Computed properties of FeRhPd (P4/nmm)

The starting structure is a calculated one from the Alexandria database (agm005602420).

We optimised the atoms and lattice with plane-wave PBEsol in our DFT code, keeping the symmetry. We then ran the hybrid HSE06 (our DFT code) and r2SCAN (VASP) on the result. For comparison we relaxed it with the machine-learned potential PET-OMat-S.

Computing times, on virtual CPUs of a shared AMD EPYC server
Method | k-points | One run
PBEsol (our DFT code) | 13×13×3 | 56 s on 1 CPU
r2SCAN (VASP) | 13×13×3 | not given
TM (VASP) | 13×13×3 | not given
HSE06 (our DFT code) | 12×12×3 | 95 s on 8 CPUs
PET-OMat-S | n/a | under 1 s on 1 CPU
PBEsol+DMFT (w2dynamics) | 14×14×4 | not given
One run is the wall time to compute the 6-atom cell from scratch, at fixed geometry with those k-points, plus any analysis of its bands, orbitals and charges, which differs between methods. DMFT's k-points and times are for primitive cells, which can have fewer atoms, and one run covers its bands and all the iterations of its loop.

HSE06 tends to make a metal's bands too wide and its moments too large, so a GGA is often nearer to measurement. The density of states is a broadened average over interpolated bands, and can be 20% or more from the value at the Fermi level itself. Bulk FeRhPd was computed with parallel spins. At its relaxed geometry under PBEsol, the lower of two antiparallel starts ends within 15 meV per magnetic atom, so the true order is left open.

The crystal is tetragonal (P4/nmm). Its primitive cell in fractional coordinates:
a, b, c = 2.685, 2.685, 11.022 Å; α, β, γ = 90°, 90°, 90°
Fe 0.5 0 0.2442
Fe 0 0.5 0.7558
Rh 0.5 0 0.9136
Rh 0 0.5 0.0864
Pd 0.5 0 0.5935
Pd 0 0.5 0.4065

Property | Method and value
Formation energy (eV/atom) | PBEsol gives −0.029, PET-OMat-S gives −0.055
Spin moment per atom (μB) | PBEsol gives 1.02, HSE06 gives 1.55, r2SCAN gives 1.22
Volume per atom (Å³) | PBEsol gives 13.24, PET-OMat-S gives 13.07
Bulk modulus (GPa) | PBEsol gives 210, PET-OMat-S gives 273
Density of states at E_F (states/eV per atom) | PBEsol gives 1.07, HSE06 gives 0.47, r2SCAN gives 0.92
Shear modulus (GPa) | PBEsol gives 99, PET-OMat-S gives 131
Debye temperature from elasticity (K) | PBEsol gives 419, PET-OMat-S gives 481

It has no band gap in PBEsol, and the states at the Fermi level are mainly Fe d and Rh d. It has none in HSE06 either. Dynamical mean-field theory (PBEsol+DMFT in w2dynamics; U = 6.6 eV and J = 0.82 eV on Fe d; U = 5.1 eV and J = 0.7 eV on Pd d; U = 4.5 eV and J = 0.67 eV on Rh d) describes the paramagnet at 600 K. Such results depend on U and J. The paramagnet is a bad metal, in which d electrons of Fe scatter too strongly to form quasiparticles, so it has no mass enhancement. It has unscreened d moments of up to 2.6 μB.

At 0 K, PBEsol finds no imaginary vibration at the zone centre.